Relaxed structures: RuRhCo6

Shear strain was applied to RuRhCo6 between [010] and [001]. The strain is the decrease of the right angle between them, in hundredths of a radian. Indices refer to the conventional cell of the ordered crystal (Pmm2). On the hexagonal axes of the simpler crystal in which Rh and Ru aren't told apart, [001] is of the type <10-10> and [010] is of the type <0001>. Only the atoms relaxed in the strained cells.

RuRhCo6 (Pmm2), +1.8% shear strain between [010] and [001], spin-polarized, relaxed in PBEsol (VASP):
{"group": "Pm", "cell": {"a": 4.416, "b": 2.55, "c": 7.99, "beta": 91.03}, "sites": [["Co", "1a", 0.3311, 0, 0.2395], ["Co", "1a", 0.3324, 0, 0.7603], ["Co", "1a", 0.999, 0, 0], ["Co", "1b", 0.4992, 0.5, 0], ["Co", "1b", 0.8338, 0.5, 0.2421], ["Co", "1b", 0.8355, 0.5, 0.758], ["Rh", "1b", 0.5005, 0.5, 0.5001], ["Ru", "1a", 0.0019, 0, 0.4999]]}

RuRhCo6 (Pmm2), +3.6% shear strain between [010] and [001], spin-polarized, relaxed in PBEsol (VASP):
{"group": "Pm", "cell": {"a": 4.416, "b": 2.55, "c": 7.991, "beta": 92.06}, "sites": [["Co", "1a", 0.3307, 0, 0.2393], ["Co", "1a", 0.3337, 0, 0.7602], ["Co", "1a", 0.9982, 0, 0], ["Co", "1b", 0.4984, 0.5, 0], ["Co", "1b", 0.8332, 0.5, 0.2422], ["Co", "1b", 0.837, 0.5, 0.7581], ["Rh", "1b", 0.5003, 0.5, 0.5002], ["Ru", "1a", 0.0017, 0, 0.4999]]}

RuRhCo6 (Pmm2), +5.4% shear strain between [010] and [001], spin-polarized, relaxed in PBEsol (VASP):
{"group": "Pm", "cell": {"a": 4.417, "b": 2.55, "c": 7.992, "beta": 93.09}, "sites": [["Co", "1a", 0.3307, 0, 0.2392], ["Co", "1a", 0.3354, 0, 0.7601], ["Co", "1a", 0.997, 0, 0.0001], ["Co", "1b", 0.4971, 0.5, 0.0001], ["Co", "1b", 0.8328, 0.5, 0.2422], ["Co", "1b", 0.8389, 0.5, 0.7582], ["Rh", "1b", 0.5, 0.5, 0.5003], ["Ru", "1a", 0.0014, 0, 0.4999]]}
